Relaxed structures: Ni2In3

In Ni2In3, every Ni atom was replaced by Co or Cu. Each began in the structure of Ni2In3, and the atoms and the lattice relaxed within its symmetry.

Ni2In3 (P-3m1), relaxed in BEEF-vdW (VASP):
{"group": "P-3m1", "cell": {"a": 4.467, "c": 5.399}, "sites": [["In", "1a", 0, 0, 0], ["In", "2d", "1/3", "2/3", 0.6465], ["Ni", "2d", "1/3", "2/3", 0.1416]]}

Co2In3 (P-3m1), spin-polarized, relaxed in HSE06 (our DFT code) (doubtful):
{"group": "P-3m1", "cell": {"a": 4.566, "c": 5.522}, "sites": [["Co", "2d", "1/3", "2/3", 0.1563], ["In", "1a", 0, 0, 0], ["In", "2d", "1/3", "2/3", 0.652]]}

Cu2In3 (P-3m1), relaxed in BEEF-vdW (VASP):
{"group": "P-3m1", "cell": {"a": 4.591, "c": 5.771}, "sites": [["Cu", "2d", "1/3", "2/3", 0.16], ["In", "1a", 0, 0, 0], ["In", "2d", "1/3", "2/3", 0.6515]]}

Cu2In3 (P-3m1), relaxed in HSE06 (our DFT code):
{"group": "P-3m1", "cell": {"a": 4.544, "c": 5.505}, "sites": [["Cu", "2d", "1/3", "2/3", 0.1497], ["In", "1a", 0, 0, 0], ["In", "2d", "1/3", "2/3", 0.6459]]}

Cu2In3 (P-3m1), held on the lattice of Ni2In3, relaxed in r2SCAN (our DFT code):
{"group": "P-3m1", "cell": {"a": 4.38, "c": 5.296}, "sites": [["Cu", "2d", "1/3", "2/3", 0.153], ["In", "1a", 0, 0, 0], ["In", "2d", "1/3", "2/3", 0.6472]]}

Cu2In3 (P-3m1), held on the lattice of Ni2In3, relaxed in PBEsol (our DFT code):
{"group": "P-3m1", "cell": {"a": 4.356, "c": 5.271}, "sites": [["Cu", "2d", "1/3", "2/3", 0.1513], ["In", "1a", 0, 0, 0], ["In", "2d", "1/3", "2/3", 0.6462]]}

Cu2In3 (P-3m1), held on the lattice of Ni2In3, relaxed in HSE06 (our DFT code):
{"group": "P-3m1", "cell": {"a": 4.37, "c": 5.321}, "sites": [["Cu", "2d", "1/3", "2/3", 0.1511], ["In", "1a", 0, 0, 0], ["In", "2d", "1/3", "2/3", 0.6459]]}
